Relaxed structures: Ni3Fe

Films of Ni3Fe with (311) faces were cut to different thicknesses. Each has the bulk's composition, and bare surfaces. The in-plane lattice was held at the bulk's, and all atoms relaxed.

The (311) surface of Ni3Fe (Pm-3m), 4.2 Å film, spin-polarized, relaxed in PBEsol:
16
Lattice="4.933 0 0 -2.4665 8.1804 0 0 0 16.155" pbc="T T F"
Ni 1.219 2.085 6.514
Ni 3.714 2.085 6.514
Fe 0 5.946 6.989
Ni 2.466 6.026 7.082
Ni -1.214 8.01 7.145
Ni 1.214 8.01 7.145
Fe 2.466 3.763 7.618
Ni 0 3.742 7.68
Fe 0 1.443 8.537
Ni 2.466 1.464 8.475
Ni -1.214 5.376 9.01
Ni 1.214 5.376 9.01
Ni 2.466 7.36 9.073
Fe 0 7.44 9.166
Ni 1.247 3.121 9.641
Ni 3.686 3.121 9.641

The (311) surface of Ni3Fe (Pm-3m), 4.2 Å film, spin-polarized, relaxed in r2SCAN:
16
Lattice="4.9694 0 0 -2.4847 8.2409 0 0 0 16.155" pbc="T T F"
Ni 1.225 2.07 6.496
Ni 3.744 2.07 6.496
Fe 0 5.942 6.954
Ni 2.485 6.099 7.057
Ni -1.214 8.064 7.176
Ni 1.214 8.064 7.176
Fe 2.485 3.83 7.546
Ni 0 3.707 7.685
Ni 2.485 1.538 8.47
Fe 0 1.414 8.609
Ni -1.214 5.421 8.979
Ni 1.214 5.421 8.979
Ni 2.485 7.386 9.098
Fe 0 7.543 9.201
Ni 1.259 3.175 9.659
Ni 3.71 3.175 9.659

The (311) surface of Ni3Fe (Pm-3m), 5.3 Å film, spin-polarized, relaxed in PBEsol:
20
Lattice="4.933 0 0 -2.4665 8.1804 0 0 0 17.2067" pbc="T T F"
Ni 1.234 1.884 6.621
Ni 3.699 1.884 6.621
Fe 0 5.938 6.588
Ni 2.466 5.975 6.61
Ni 0 3.743 7.517
Fe 2.466 3.742 7.507
Ni -1.217 7.813 7.543
Ni 1.217 7.813 7.543
Fe 0 1.487 8.603
Ni 2.466 1.487 8.603
Ni -1.233 5.578 8.603
Ni 1.233 5.578 8.603
Ni 1.249 3.342 9.663
Ni 3.684 3.342 9.663
Fe 0 7.413 9.699
Ni 2.466 7.412 9.69
Ni 1.234 1.091 10.586
Ni 3.699 1.091 10.586
Ni 0 5.18 10.597
Fe 2.466 5.217 10.618

The (311) surface of Ni3Fe (Pm-3m), 5.3 Å film, spin-polarized, relaxed in r2SCAN:
20
Lattice="4.9694 0 0 -2.4847 8.2409 0 0 0 17.2067" pbc="T T F"
Ni 1.257 1.883 6.603
Ni 3.713 1.883 6.603
Fe 0 5.91 6.572
Ni 2.485 6.072 6.604
Fe 2.485 3.798 7.434
Ni 0 3.738 7.54
Ni -1.208 7.86 7.55
Ni 1.208 7.86 7.55
Fe 0 1.498 8.603
Ni 2.485 1.498 8.603
Ni -1.242 5.619 8.603
Ni 1.242 5.619 8.603
Ni 1.277 3.378 9.657
Ni 3.693 3.378 9.657
Ni 2.485 7.5 9.667
Fe 0 7.44 9.772
Ni 1.257 1.114 10.604
Ni 3.713 1.114 10.604
Ni 0 5.166 10.602
Fe 2.485 5.328 10.635

The (311) surface of Ni3Fe (Pm-3m), 6.3 Å film, spin-polarized, relaxed in PBEsol:
24
Lattice="4.933 0 0 -2.4665 8.1804 0 0 0 18.2583" pbc="T T F"
Ni 1.227 1.891 6.64
Ni 3.706 1.891 6.64
Fe 0 5.934 6.628
Ni 2.466 5.99 6.632
Fe 2.466 3.758 7.447
Ni 0 3.746 7.515
Ni -1.224 7.821 7.529
Ni 1.224 7.821 7.529
Fe 0 1.473 8.635
Ni 2.466 1.479 8.615
Ni -1.239 5.565 8.633
Ni 1.239 5.565 8.633
Ni 1.239 3.359 9.625
Ni 3.694 3.359 9.625
Ni 2.466 7.445 9.643
Fe 0 7.451 9.624
Ni 1.224 1.103 10.729
Ni 3.709 1.103 10.729
Ni 0 5.178 10.743
Fe 2.466 5.166 10.811
Ni 2.466 2.934 11.626
Fe 0 2.99 11.631
Ni -1.227 7.033 11.618
Ni 1.227 7.033 11.618

The (311) surface of Ni3Fe (Pm-3m), 6.3 Å film, spin-polarized, relaxed in r2SCAN:
24
Lattice="4.9694 0 0 -2.4847 8.2409 0 0 0 18.2583" pbc="T T F"
Ni 1.252 1.897 6.613
Ni 3.718 1.897 6.613
Fe 0 5.918 6.608
Ni 2.485 6.072 6.618
Fe 2.485 3.813 7.409
Ni 0 3.737 7.533
Ni -1.222 7.87 7.531
Ni 1.222 7.87 7.531
Fe 0 1.469 8.627
Ni 2.485 1.51 8.604
Ni -1.246 5.601 8.616
Ni 1.246 5.601 8.616
Ni 1.246 3.389 9.642
Ni 3.723 3.389 9.642
Fe 0 7.521 9.632
Ni 2.485 7.48 9.654
Ni 1.222 1.12 10.727
Ni 3.747 1.12 10.727
Ni 0 5.253 10.725
Fe 2.485 5.177 10.849
Ni 2.485 2.918 11.641
Ni -1.252 7.093 11.645
Ni 1.252 7.093 11.645
Fe 0 3.072 11.65
